Relaxed structures: Mn2FeCoNi12

In Mn2FeCoNi12, every Fe atom was replaced by Pd or Pt. Each began in the structure of Mn2FeCoNi12, and the atoms and the lattice relaxed within its symmetry.

Mn2CoPtNi12 (I4/mmm), spin-polarized, relaxed in PBEsol (VASP):
{"group": "I4/mmm", "cell": {"a": 4.981, "c": 14.143}, "sites": [["Co", "2b", 0, 0, 0.5], ["Mn", "4e", 0, 0, 0.2492], ["Ni", "4c", 0, 0.5, 0], ["Ni", "4d", 0, 0.5, 0.25], ["Ni", "16m", 0.2452, 0.2452, 0.3745], ["Pt", "2a", 0, 0, 0]]}
